Relaxed structures: Y3Ru2Ni

Biaxial strain was applied to Y3Ru2Ni in the (110) plane. Positive strain is tensile. The atoms and the rest of the lattice relaxed, so that the only stress is the imposed one.

Y3Ru2Ni (P4/mmm), relaxed in LDA (VASP):
{"group": "P4/mmm", "cell": {"a": 3.331, "c": 9.859}, "sites": [["Ni", "1d", 0.5, 0.5, 0.5], ["Ru", "2h", 0.5, 0.5, 0.1727], ["Y", "1a", 0, 0, 0], ["Y", "2g", 0, 0, 0.3343]]}

Y3Ru2Ni (P4/mmm), -1% biaxial strain in the (110) plane, relaxed in r2SCAN (our DFT code):
{"group": "Cmmm", "cell": {"a": 4.764, "b": 4.854, "c": 9.953}, "sites": [["Ni", "2c", 0, 0.5, 0.5], ["Ru", "4l", 0, 0.5, 0.1728], ["Y", "2a", 0, 0, 0], ["Y", "4k", 0, 0, 0.3338]]}

Y3Ru2Ni (P4/mmm), -1% biaxial strain in the (110) plane, relaxed in PBEsol (our DFT code):
{"group": "Cmmm", "cell": {"a": 4.71, "b": 4.801, "c": 9.854}, "sites": [["Ni", "2c", 0, 0.5, 0.5], ["Ru", "4l", 0, 0.5, 0.1727], ["Y", "2a", 0, 0, 0], ["Y", "4k", 0, 0, 0.334]]}

Y3Ru2Ni (P4/mmm), -1% biaxial strain in the (110) plane, relaxed in LDA (VASP):
{"group": "Cmmm", "cell": {"a": 4.664, "b": 4.755, "c": 9.76}, "sites": [["Ni", "2c", 0, 0.5, 0.5], ["Ru", "4l", 0, 0.5, 0.1729], ["Y", "2a", 0, 0, 0], ["Y", "4k", 0, 0, 0.3348]]}

Y3Ru2Ni (P4/mmm), -1% biaxial strain in the (110) plane, relaxed in HSE06 (our DFT code):
{"group": "Cmmm", "cell": {"a": 4.761, "b": 4.847, "c": 9.924}, "sites": [["Ni", "2c", 0, 0.5, 0.5], ["Ru", "4l", 0, 0.5, 0.173], ["Y", "2a", 0, 0, 0], ["Y", "4k", 0, 0, 0.3323]]}

Y3Ru2Ni (P4/mmm), +1% biaxial strain in the (110) plane, relaxed in r2SCAN (our DFT code):
{"group": "Cmmm", "cell": {"a": 4.769, "b": 4.86, "c": 10.154}, "sites": [["Ni", "2c", 0, 0.5, 0.5], ["Ru", "4l", 0, 0.5, 0.1724], ["Y", "2a", 0, 0, 0], ["Y", "4k", 0, 0, 0.3328]]}

Y3Ru2Ni (P4/mmm), +1% biaxial strain in the (110) plane, relaxed in PBEsol (our DFT code):
{"group": "Cmmm", "cell": {"a": 4.714, "b": 4.806, "c": 10.053}, "sites": [["Ni", "2c", 0, 0.5, 0.5], ["Ru", "4l", 0, 0.5, 0.1722], ["Y", "2a", 0, 0, 0], ["Y", "4k", 0, 0, 0.333]]}

Y3Ru2Ni (P4/mmm), +1% biaxial strain in the (110) plane, relaxed in LDA (VASP):
{"group": "Cmmm", "cell": {"a": 4.667, "b": 4.758, "c": 9.957}, "sites": [["Ni", "2c", 0, 0.5, 0.5], ["Ru", "4l", 0, 0.5, 0.1725], ["Y", "2a", 0, 0, 0], ["Y", "4k", 0, 0, 0.3338]]}

Y3Ru2Ni (P4/mmm), +1% biaxial strain in the (110) plane, relaxed in HSE06 (our DFT code):
{"group": "Cmmm", "cell": {"a": 4.774, "b": 4.857, "c": 10.124}, "sites": [["Ni", "2c", 0, 0.5, 0.5], ["Ru", "4l", 0, 0.5, 0.1724], ["Y", "2a", 0, 0, 0], ["Y", "4k", 0, 0, 0.3309]]}

Y3Ru2Ni (P4/mmm), +2% biaxial strain in the (110) plane, relaxed in r2SCAN (our DFT code):
{"group": "Cmmm", "cell": {"a": 4.726, "b": 4.908, "c": 10.254}, "sites": [["Ni", "2c", 0, 0.5, 0.5], ["Ru", "4l", 0, 0.5, 0.1722], ["Y", "2a", 0, 0, 0], ["Y", "4k", 0, 0, 0.3323]]}

Y3Ru2Ni (P4/mmm), +2% biaxial strain in the (110) plane, relaxed in PBEsol (our DFT code):
{"group": "Cmmm", "cell": {"a": 4.67, "b": 4.853, "c": 10.153}, "sites": [["Ni", "2c", 0, 0.5, 0.5], ["Ru", "4l", 0, 0.5, 0.172], ["Y", "2a", 0, 0, 0], ["Y", "4k", 0, 0, 0.3326]]}

Y3Ru2Ni (P4/mmm), +2% biaxial strain in the (110) plane, relaxed in LDA (VASP):
{"group": "Cmmm", "cell": {"a": 4.621, "b": 4.805, "c": 10.056}, "sites": [["Ni", "2c", 0, 0.5, 0.5], ["Ru", "4l", 0, 0.5, 0.1723], ["Y", "2a", 0, 0, 0], ["Y", "4k", 0, 0, 0.3334]]}

Y3Ru2Ni (P4/mmm), +2% biaxial strain in the (110) plane, relaxed in HSE06 (our DFT code):
{"group": "Cmmm", "cell": {"a": 4.736, "b": 4.905, "c": 10.225}, "sites": [["Ni", "2c", 0, 0.5, 0.5], ["Ru", "4l", 0, 0.5, 0.1722], ["Y", "2a", 0, 0, 0], ["Y", "4k", 0, 0, 0.3303]]}

Y3Ru2Ni (P4/mmm), +2% biaxial strain in the (110) plane, other dimensions held, relaxed in r2SCAN (our DFT code):
{"group": "Cmmm", "cell": {"a": 4.812, "b": 4.908, "c": 10.254}, "sites": [["Ni", "2c", 0, 0.5, 0.5], ["Ru", "4l", 0, 0.5, 0.1723], ["Y", "2a", 0, 0, 0], ["Y", "4k", 0, 0, 0.3318]]}

Y3Ru2Ni (P4/mmm), +2% biaxial strain in the (110) plane, other dimensions held, relaxed in PBEsol (our DFT code):
{"group": "Cmmm", "cell": {"a": 4.758, "b": 4.853, "c": 10.153}, "sites": [["Ni", "2c", 0, 0.5, 0.5], ["Ru", "4l", 0, 0.5, 0.1722], ["Y", "2a", 0, 0, 0], ["Y", "4k", 0, 0, 0.3321]]}

Y3Ru2Ni (P4/mmm), +2% biaxial strain in the (110) plane, other dimensions held, relaxed in LDA (VASP):
{"group": "Cmmm", "cell": {"a": 4.711, "b": 4.805, "c": 10.056}, "sites": [["Ni", "2c", 0, 0.5, 0.5], ["Ru", "4l", 0, 0.5, 0.1724], ["Y", "2a", 0, 0, 0], ["Y", "4k", 0, 0, 0.3329]]}

Y3Ru2Ni (P4/mmm), +2% biaxial strain in the (110) plane, other dimensions held, relaxed in HSE06 (our DFT code):
{"group": "Cmmm", "cell": {"a": 4.809, "b": 4.905, "c": 10.225}, "sites": [["Ni", "2c", 0, 0.5, 0.5], ["Ru", "4l", 0, 0.5, 0.1722], ["Y", "2a", 0, 0, 0], ["Y", "4k", 0, 0, 0.3298]]}
